Relaxed structures: WRuIrCo

In WRuIrCo, every Co atom was replaced by Cu or Rh. Each began in the structure of WRuIrCo, and the atoms and the lattice relaxed within its symmetry.

WRuIrCo (Pmmm), relaxed in AM05 (VASP):
{"group": "Pmmm", "cell": {"a": 3.693, "b": 3.721, "c": 3.802}, "sites": [["Co", "1g", 0, 0.5, 0.5], ["Ir", "1d", 0.5, 0, 0.5], ["Ru", "1f", 0.5, 0.5, 0], ["W", "1a", 0, 0, 0]]}

WRuIrCo (Pmmm), relaxed in mBEEF (VASP):
{"group": "Pmmm", "cell": {"a": 3.678, "b": 3.725, "c": 3.796}, "sites": [["Co", "1g", 0, 0.5, 0.5], ["Ir", "1d", 0.5, 0, 0.5], ["Ru", "1f", 0.5, 0.5, 0], ["W", "1a", 0, 0, 0]]}

WRuIrCo (Pmmm), relaxed in r2SCAN+rVV10 (our DFT code):
{"group": "Pmmm", "cell": {"a": 3.701, "b": 3.744, "c": 3.824}, "sites": [["Co", "1g", 0, 0.5, 0.5], ["Ir", "1d", 0.5, 0, 0.5], ["Ru", "1f", 0.5, 0.5, 0], ["W", "1a", 0, 0, 0]]}

WRuIrCo (Pmmm), relaxed in HSE06 (our DFT code):
{"group": "Pmmm", "cell": {"a": 3.676, "b": 3.746, "c": 3.826}, "sites": [["Co", "1g", 0, 0.5, 0.5], ["Ir", "1d", 0.5, 0, 0.5], ["Ru", "1f", 0.5, 0.5, 0], ["W", "1a", 0, 0, 0]]}

WRuIrCu (Pmmm), unstable to distortion according to a learned potential, relaxed in PBEsol (our DFT code):
{"group": "Pmmm", "cell": {"a": 3.574, "b": 3.856, "c": 3.959}, "sites": [["Cu", "1g", 0, 0.5, 0.5], ["Ir", "1d", 0.5, 0, 0.5], ["Ru", "1f", 0.5, 0.5, 0], ["W", "1a", 0, 0, 0]]}

WRuIrCu (Pmmm), unstable to distortion according to a learned potential, relaxed in AM05 (VASP):
{"group": "Pmmm", "cell": {"a": 3.556, "b": 3.843, "c": 3.955}, "sites": [["Cu", "1g", 0, 0.5, 0.5], ["Ir", "1d", 0.5, 0, 0.5], ["Ru", "1f", 0.5, 0.5, 0], ["W", "1a", 0, 0, 0]]}

WRuIrCu (Pmmm), unstable to distortion according to a learned potential, relaxed in mBEEF (VASP):
{"group": "Pmmm", "cell": {"a": 3.526, "b": 3.869, "c": 3.945}, "sites": [["Cu", "1g", 0, 0.5, 0.5], ["Ir", "1d", 0.5, 0, 0.5], ["Ru", "1f", 0.5, 0.5, 0], ["W", "1a", 0, 0, 0]]}

WRuIrCu (Pmmm), unstable to distortion according to a learned potential, relaxed in r2SCAN+rVV10 (our DFT code):
{"group": "Pmmm", "cell": {"a": 3.544, "b": 3.879, "c": 3.983}, "sites": [["Cu", "1g", 0, 0.5, 0.5], ["Ir", "1d", 0.5, 0, 0.5], ["Ru", "1f", 0.5, 0.5, 0], ["W", "1a", 0, 0, 0]]}

WRuIrCu (Pmmm), unstable to distortion according to a learned potential, relaxed in HSE06 (our DFT code):
{"group": "Pmmm", "cell": {"a": 3.461, "b": 3.93, "c": 4.033}, "sites": [["Cu", "1g", 0, 0.5, 0.5], ["Ir", "1d", 0.5, 0, 0.5], ["Ru", "1f", 0.5, 0.5, 0], ["W", "1a", 0, 0, 0]]}

WRuIrCu (Pmmm), unstable to distortion according to a learned potential, relaxed in LDA (SIESTA):
{"group": "Pmmm", "cell": {"a": 3.561, "b": 3.826, "c": 3.931}, "sites": [["Cu", "1g", 0, 0.5, 0.5], ["Ir", "1d", 0.5, 0, 0.5], ["Ru", "1f", 0.5, 0.5, 0], ["W", "1a", 0, 0, 0]]}

WRuIrRh (Pmmm), relaxed in PBEsol (our DFT code):
{"group": "Pmmm", "cell": {"a": 3.797, "b": 3.816, "c": 3.868}, "sites": [["Ir", "1d", 0.5, 0, 0.5], ["Rh", "1g", 0, 0.5, 0.5], ["Ru", "1f", 0.5, 0.5, 0], ["W", "1a", 0, 0, 0]]}

WRuIrRh (Pmmm), relaxed in AM05 (VASP):
{"group": "Pmmm", "cell": {"a": 3.782, "b": 3.801, "c": 3.855}, "sites": [["Ir", "1d", 0.5, 0, 0.5], ["Rh", "1g", 0, 0.5, 0.5], ["Ru", "1f", 0.5, 0.5, 0], ["W", "1a", 0, 0, 0]]}

WRuIrRh (Pmmm), relaxed in mBEEF (VASP):
{"group": "Pmmm", "cell": {"a": 3.774, "b": 3.801, "c": 3.851}, "sites": [["Ir", "1d", 0.5, 0, 0.5], ["Rh", "1g", 0, 0.5, 0.5], ["Ru", "1f", 0.5, 0.5, 0], ["W", "1a", 0, 0, 0]]}

WRuIrRh (Pmmm), relaxed in r2SCAN+rVV10 (our DFT code):
{"group": "Pmmm", "cell": {"a": 3.798, "b": 3.824, "c": 3.876}, "sites": [["Ir", "1d", 0.5, 0, 0.5], ["Rh", "1g", 0, 0.5, 0.5], ["Ru", "1f", 0.5, 0.5, 0], ["W", "1a", 0, 0, 0]]}

WRuIrRh (Pmmm), relaxed in HSE06 (our DFT code):
{"group": "Pmmm", "cell": {"a": 3.784, "b": 3.816, "c": 3.872}, "sites": [["Ir", "1d", 0.5, 0, 0.5], ["Rh", "1g", 0, 0.5, 0.5], ["Ru", "1f", 0.5, 0.5, 0], ["W", "1a", 0, 0, 0]]}

WRuIrRh (Pmmm), relaxed in LDA (SIESTA):
{"group": "Pmmm", "cell": {"a": 3.778, "b": 3.794, "c": 3.847}, "sites": [["Ir", "1d", 0.5, 0, 0.5], ["Rh", "1g", 0, 0.5, 0.5], ["Ru", "1f", 0.5, 0.5, 0], ["W", "1a", 0, 0, 0]]}

WRuIrRh (Pmmm), held on the lattice of WRuIrCo, relaxed in r2SCAN (our DFT code):
{"group": "Pmmm", "cell": {"a": 3.71, "b": 3.755, "c": 3.834}, "sites": [["Ir", "1d", 0.5, 0, 0.5], ["Rh", "1g", 0, 0.5, 0.5], ["Ru", "1f", 0.5, 0.5, 0], ["W", "1a", 0, 0, 0]]}

WRuIrRh (Pmmm), held on the lattice of WRuIrCo, relaxed in PBEsol (our DFT code):
{"group": "Pmmm", "cell": {"a": 3.709, "b": 3.736, "c": 3.813}, "sites": [["Ir", "1d", 0.5, 0, 0.5], ["Rh", "1g", 0, 0.5, 0.5], ["Ru", "1f", 0.5, 0.5, 0], ["W", "1a", 0, 0, 0]]}

WRuIrRh (Pmmm), held on the lattice of WRuIrCo, relaxed in AM05 (VASP):
{"group": "Pmmm", "cell": {"a": 3.693, "b": 3.721, "c": 3.802}, "sites": [["Ir", "1d", 0.5, 0, 0.5], ["Rh", "1g", 0, 0.5, 0.5], ["Ru", "1f", 0.5, 0.5, 0], ["W", "1a", 0, 0, 0]]}

WRuIrRh (Pmmm), held on the lattice of WRuIrCo, relaxed in mBEEF (VASP):
{"group": "Pmmm", "cell": {"a": 3.678, "b": 3.725, "c": 3.796}, "sites": [["Ir", "1d", 0.5, 0, 0.5], ["Rh", "1g", 0, 0.5, 0.5], ["Ru", "1f", 0.5, 0.5, 0], ["W", "1a", 0, 0, 0]]}

WRuIrRh (Pmmm), held on the lattice of WRuIrCo, relaxed in r2SCAN+rVV10 (our DFT code):
{"group": "Pmmm", "cell": {"a": 3.702, "b": 3.743, "c": 3.824}, "sites": [["Ir", "1d", 0.5, 0, 0.5], ["Rh", "1g", 0, 0.5, 0.5], ["Ru", "1f", 0.5, 0.5, 0], ["W", "1a", 0, 0, 0]]}

WRuIrRh (Pmmm), held on the lattice of WRuIrCo, relaxed in HSE06 (our DFT code):
{"group": "Pmmm", "cell": {"a": 3.676, "b": 3.746, "c": 3.826}, "sites": [["Ir", "1d", 0.5, 0, 0.5], ["Rh", "1g", 0, 0.5, 0.5], ["Ru", "1f", 0.5, 0.5, 0], ["W", "1a", 0, 0, 0]]}

WRuIrRh (Pmmm), held on the lattice of WRuIrCo, relaxed in LDA (SIESTA):
{"group": "Pmmm", "cell": {"a": 3.691, "b": 3.712, "c": 3.787}, "sites": [["Ir", "1d", 0.5, 0, 0.5], ["Rh", "1g", 0, 0.5, 0.5], ["Ru", "1f", 0.5, 0.5, 0], ["W", "1a", 0, 0, 0]]}
